Monoclinic NbSn2S6 from first principles

This crystal was built from VSn2S6 (C2/m; itself made from SnS2 by substitution) by replacing V by Nb.

Method
Our DFT code relaxed the cell in r2SCAN+D3(BJ), with our DFT code's soft PAW datasets, plane waves to 500 eV, Gaussian smearing of 0.1 eV. A copy was also relaxed with the hybrid HSE06+D3(BJ) (our DFT code) and rVV10 (our DFT code).

Computing times, on virtual CPUs of a shared AMD EPYC server
Method | k-points | One run
r2SCAN+D3(BJ) (our DFT code) | 9×9×4 | 1.6 min on 1 CPU
rVV10 (our DFT code) | 9×9×4 | 56 s on 1 CPU
r2SCAN (our DFT code) | 9×9×4 | 78 s on 2 CPUs
MS-PBEl (VASP) | 9×9×4 | not given
HSE06+D3(BJ) (our DFT code) | 9×9×4 | 82 s on 8 CPUs
One run is the wall time to compute the 9-atom cell from scratch, at fixed geometry with those k-points, plus any analysis of its bands, orbitals and charges, which differs between methods.

The formation energy's elemental references include the S8 molecule. HSE06+D3(BJ) (our DFT code): In tests on layered crystals, this functional made a layer's own lattice about 1% too small, and put the layers about 3% too close. HSE06+D3(BJ) tends to make a metal's bands too wide and its moments too large, so a GGA is often nearer to measurement. The density of states is a broadened average over interpolated bands, and can be 20% or more from the value at the Fermi level itself.

Properties
Property | r2SCAN+D3(BJ) | HSE06+D3(BJ) | rVV10
Formation energy (eV/atom) | −0.760 | −0.745 | −0.670
Volume per atom (Å³) | 22.25 | 20.92 | 22.91
Bulk modulus (GPa) | 37 | n/a | 37
Density of states at E_F (states/eV per atom) | 0.21 | 0.15 | 0.27
Shear modulus (GPa) | 24 | n/a | 21

It has no band gap in r2SCAN+D3(BJ), and the states at the Fermi level are mainly Nb d and S p. It has none in HSE06+D3(BJ) either.

Structure
The crystal is monoclinic (C2/m). Its primitive cell in POSCAR format:
NbSn2S6
1.0
0 -3.5555 0
-6.6681 1.7777 -0.2219
2.2575 0 -8.3725
S Nb Sn
6 1 2
Direct
0.3654 0.7308 0.4769
0.6346 0.2692 0.5231
0.0272 0.0544 0.7912
0.3093 0.6186 0.8625
0.6907 0.3814 0.1375
0.9728 0.9456 0.2088
0 0 0.5
0.3296 0.6591 0.1688
0.6704 0.3409 0.8312